Computed properties of BaAg2Sb4 (Fddd)

This crystal was built from BaAu2P4 (Fddd) by replacing Au by Ag, then replacing P by Sb.

Method
Structure relaxed by PBEsol in our DFT code. Relaxed separately: the hybrid HSE06 (our DFT code) and r2SCAN (our DFT code).

Computing times, on virtual CPUs of a shared AMD EPYC server
Method | k-points | One run
PBEsol (our DFT code) | 6×6×6 | 90 s on 2 CPUs
r2SCAN (our DFT code) | 6×6×6 | 96 s on 2 CPUs
MS1 (VASP) | 6×6×6 | not given
HSE06 (our DFT code) | 6×6×6 | 1.9 min on 16 CPUs
One run is the wall time to compute the 14-atom cell from scratch, at fixed geometry with those k-points, plus any analysis of its bands, orbitals and charges, which differs between methods.

A machine-learned potential finds that this structure, once disturbed, distorts and gains at least 69 meV per atom. Relaxed with PBEsol (VASP) in place of PBEsol (our DFT code), this cell has proportions that differ by 10%, so its geometry is uncertain. HSE06 tends to make a metal's bands too wide and its moments too large, so a GGA is often nearer to measurement. The density of states is a broadened average over interpolated bands, and can be 20% or more from the value at the Fermi level itself.

Structure
The crystal is orthorhombic (Fddd). Its primitive cell in fractional coordinates:
a, b, c = 6.001, 6.001, 12.409 Å; α, β, γ = 100.07°, 79.93°, 73.91°
Sb 0.0954 0.1269 0.3675
Sb 0.1546 0.1231 0.1325
Sb 0.5371 0.2406 0.3675
Sb 0.7129 0.0094 0.1325
Sb 0.2406 0.5371 0.6325
Sb 0.0094 0.7129 0.8675
Sb 0.1269 0.0954 0.6325
Sb 0.1231 0.1546 0.8675
Ba 0.75 0.75 0.5
Ba 0.5 0.5 0
Ag 0.5874 0.9126 0.8252
Ag 0.6626 0.3374 0.6748
Ag 0.9126 0.5874 0.1748
Ag 0.3374 0.6626 0.3252

Stability
At 0 K, PBEsol finds it unstable, with imaginary vibration at the zone centre (down to 31i cm⁻¹).

Properties
Formation energy (eV/atom): PBEsol gives −0.163, HSE06 gives −0.258, r2SCAN gives −0.239
Volume per atom (Å³): PBEsol gives 29.34, HSE06 gives 32.45, r2SCAN gives 32.25
Density of states within 0.4 eV of E_F (states/eV per atom): PBEsol gives 0.26, HSE06 gives 0.07, r2SCAN gives 0.11
Highest phonon at Γ (cm⁻¹): PBEsol gives 183, r2SCAN gives 191

It has no band gap in PBEsol, and the states at the Fermi level are mainly Sb p. It has none in HSE06 either. The machine-learned potential MACE-MPA-0 has no result, as it relaxes the parent to another structure.